Relaxed structures: W2Al3

In W2Al3, every W atom was replaced by Mo or Ru. Each began in the structure of W2Al3, and the atoms and the lattice relaxed within its symmetry.

Ru2Al3 (I4/mmm), relaxed in PBE (SIESTA):
{"group": "I4/mmm", "cell": {"a": 3.111, "c": 14.373}, "sites": [["Al", "2a", 0, 0, 0], ["Al", "4e", 0, 0, 0.1947], ["Ru", "4e", 0, 0, 0.3939]]}

Ru2Al3 (I4/mmm), held on the lattice of W2Al3, relaxed in PBEsol (our DFT code):
{"group": "I4/mmm", "cell": {"a": 3.324, "c": 13.777}, "sites": [["Al", "2a", 0, 0, 0], ["Al", "4e", 0, 0, 0.1966], ["Ru", "4e", 0, 0, 0.3914]]}

Ru2Al3 (I4/mmm), held on the lattice of W2Al3, relaxed in PBE (SIESTA):
{"group": "I4/mmm", "cell": {"a": 3.361, "c": 13.891}, "sites": [["Al", "2a", 0, 0, 0], ["Al", "4e", 0, 0, 0.1973], ["Ru", "4e", 0, 0, 0.3914]]}
